Relaxed structures: NbRu3Si2

One point defect at a time was put into NbRu3Si2: Ru-on-Si antisite; Ru vacancy (14-fold site); Nb-on-Ru antisite (13-fold site). The perfect cell has 24 atoms. Its lattice was held, and the atoms relaxed.

A neutral Ru-on-Si antisite in NbRu3Si2 (P4/mmm), 24-atom cell, relaxed in r2SCAN:
{"group": "I4mm", "cell": {"a": 5.829, "c": 18.976}, "sites": [["Nb", "2a", 0, 0, 0.0035], ["Nb", "2a", 0, 0, 0.4945], ["Nb", "4b", 0, 0.5, 0.0007], ["Ru", "2a", 0, 0, 0.1679], ["Ru", "8c", 0.2409, 0.2409, 0.5982], ["Ru", "8c", 0.2462, 0.2462, 0.7511], ["Ru", "8c", 0.2495, 0.2495, 0.9003], ["Si", "2a", 0, 0, 0.3276], ["Si", "2a", 0, 0, 0.6733], ["Si", "2a", 0, 0, 0.8305], ["Si", "4b", 0, 0.5, 0.1719], ["Si", "4b", 0, 0.5, 0.3297]]}

A neutral Ru-on-Si antisite in NbRu3Si2 (P4/mmm), 24-atom cell, relaxed in PBEsol:
{"group": "I4mm", "cell": {"a": 5.821, "c": 18.858}, "sites": [["Nb", "2a", 0, 0, 0.0039], ["Nb", "2a", 0, 0, 0.4947], ["Nb", "4b", 0, 0.5, 0.0004], ["Ru", "2a", 0, 0, 0.1672], ["Ru", "8c", 0.2404, 0.2404, 0.5976], ["Ru", "8c", 0.2465, 0.2465, 0.7509], ["Ru", "8c", 0.2494, 0.2494, 0.901], ["Si", "2a", 0, 0, 0.3277], ["Si", "2a", 0, 0, 0.6735], ["Si", "2a", 0, 0, 0.8309], ["Si", "4b", 0, 0.5, 0.1716], ["Si", "4b", 0, 0.5, 0.3299]]}

A neutral Ru vacancy (14-fold site) in NbRu3Si2 (P4/mmm), 24-atom cell, relaxed in r2SCAN:
{"group": "I4/mmm", "cell": {"a": 5.829, "c": 18.976}, "sites": [["Nb", "8f", 0.25, 0.25, 0.25], ["Ru", "2a", 0, 0, 0], ["Ru", "4c", 0, 0.5, 0], ["Ru", "4e", 0, 0, 0.1509], ["Ru", "4e", 0, 0, 0.3572], ["Ru", "8g", 0, 0.5, 0.1501], ["Si", "16m", 0.2464, 0.2464, 0.0795]]}

A neutral Ru vacancy (14-fold site) in NbRu3Si2 (P4/mmm), 24-atom cell, relaxed in PBEsol:
{"group": "I4/mmm", "cell": {"a": 5.821, "c": 18.858}, "sites": [["Nb", "8f", 0.25, 0.25, 0.25], ["Ru", "2a", 0, 0, 0], ["Ru", "4c", 0, 0.5, 0], ["Ru", "4e", 0, 0, 0.1516], ["Ru", "4e", 0, 0, 0.3549], ["Ru", "8g", 0, 0.5, 0.1508], ["Si", "16m", 0.2478, 0.2478, 0.0795]]}

A neutral Nb-on-Ru antisite (13-fold site) in NbRu3Si2 (P4/mmm), 24-atom cell, relaxed in r2SCAN:
{"group": "I4mm", "cell": {"a": 5.829, "c": 18.976}, "sites": [["Nb", "2a", 0, 0, 0.337], ["Nb", "8c", 0.2425, 0.2425, 0.747], ["Ru", "2a", 0, 0, 0.0013], ["Ru", "2a", 0, 0, 0.1531], ["Ru", "2a", 0, 0, 0.4951], ["Ru", "2a", 0, 0, 0.6468], ["Ru", "2a", 0, 0, 0.8489], ["Ru", "4b", 0, 0.5, 0.0031], ["Ru", "4b", 0, 0.5, 0.1522], ["Ru", "4b", 0, 0.5, 0.3531], ["Si", "8c", 0.2457, 0.2457, 0.9235], ["Si", "8c", 0.2475, 0.2475, 0.0797]]}

A neutral Nb-on-Ru antisite (13-fold site) in NbRu3Si2 (P4/mmm), 24-atom cell, relaxed in PBEsol:
{"group": "I4mm", "cell": {"a": 5.821, "c": 18.858}, "sites": [["Nb", "2a", 0, 0, 0.337], ["Nb", "8c", 0.243, 0.243, 0.7473], ["Ru", "2a", 0, 0, 0.0016], ["Ru", "2a", 0, 0, 0.154], ["Ru", "2a", 0, 0, 0.4961], ["Ru", "2a", 0, 0, 0.6483], ["Ru", "2a", 0, 0, 0.8484], ["Ru", "4b", 0, 0.5, 0.0025], ["Ru", "4b", 0, 0.5, 0.1526], ["Ru", "4b", 0, 0.5, 0.3518], ["Si", "8c", 0.2462, 0.2462, 0.9231], ["Si", "8c", 0.2477, 0.2477, 0.0798]]}
